Crystal record: PtSbSe (Pmn21)

This crystal was derived from PtSbSe (P213) by relaxing it anew from a structure of space group Pmn21.

How was it computed?
VASP relaxed the cell in PBEsol, with PBE PAW potentials (Se, Sb, Pt), a 450 eV cutoff, Gaussian smearing of 0.1 eV. That geometry also served for the hybrid HSE06 (VASP). A copy was also relaxed with the machine-learned potential PET-OMAD-S and r2SCAN (VASP).

Computing times, on virtual CPUs of a shared Intel Xeon server
Method | k-points | One run
PBEsol (VASP) | 9×7×6 | 79 s on 1 CPU
r2SCAN (VASP) | 9×7×6 | 3.4 min on 1 CPU
MS-PBEl (VASP) | 9×7×6 | 3.2 min on 1 CPU
HSE06 (VASP) | 8×6×6 | 11 min on 16 CPUs
HSEsol (VASP) | 8×6×6 | 9.1 min on 16 CPUs
PET-OMAD-S | n/a | under 1 s on 1 CPU
One run is the wall time to compute the 6-atom cell from scratch, at fixed geometry with those k-points, plus any analysis of its bands, orbitals and charges, which differs between methods. HSE06 (VASP) takes its exact exchange from every second k-point along each axis. HSEsol (VASP) takes its exact exchange from every second k-point along each axis.

HSE06 tends to make a metal's bands too wide and its moments too large, so a GGA is often nearer to measurement. The density of states is a broadened average over interpolated bands, and can be 20% or more from the value at the Fermi level itself.

Where are the atoms?
The crystal is orthorhombic (Pmn21). Its primitive cell in POSCAR format:
PtSbSe
1.0
4.0613 0 0
0 5.174 0
0 0 6.306
Se Sb Pt
2 2 2
Direct
0 0.4603 0.6282
0.5 0.5397 0.1282
0 0.0359 0.3763
0.5 0.9641 0.8763
0 0.2532 0.0001
0.5 0.7468 0.5001

What is known of its stability?
At 0 K, PBEsol finds no imaginary vibration at the zone centre. In PBEsol another structure, of space group P213, lies 27 meV/atom lower.

What does the calculation predict?
Property | PBEsol | HSE06 | PET-OMAD-S | r2SCAN
Formation energy (eV/atom) | −0.427 | n/a | −0.406 | −0.464
Volume per atom (Å³) | 22.08 | n/a | 22.10 | 22.61
Bulk modulus (GPa) | 114 | n/a | 101 | 108
Density of states at E_F (states/eV per atom) | 0.50 | 0.41 | n/a | 0.49
Shear modulus (GPa) | 32 | n/a | 24 | 31
Debye temperature from elasticity (K) | 216 | n/a | 187 | 214

It has no band gap in PBEsol. It has none in HSE06 or HSEsol either.

What has been measured?
A sample of this composition has been made, with a cell that fits P213 (quoted by Garcia i Sobany, 2009).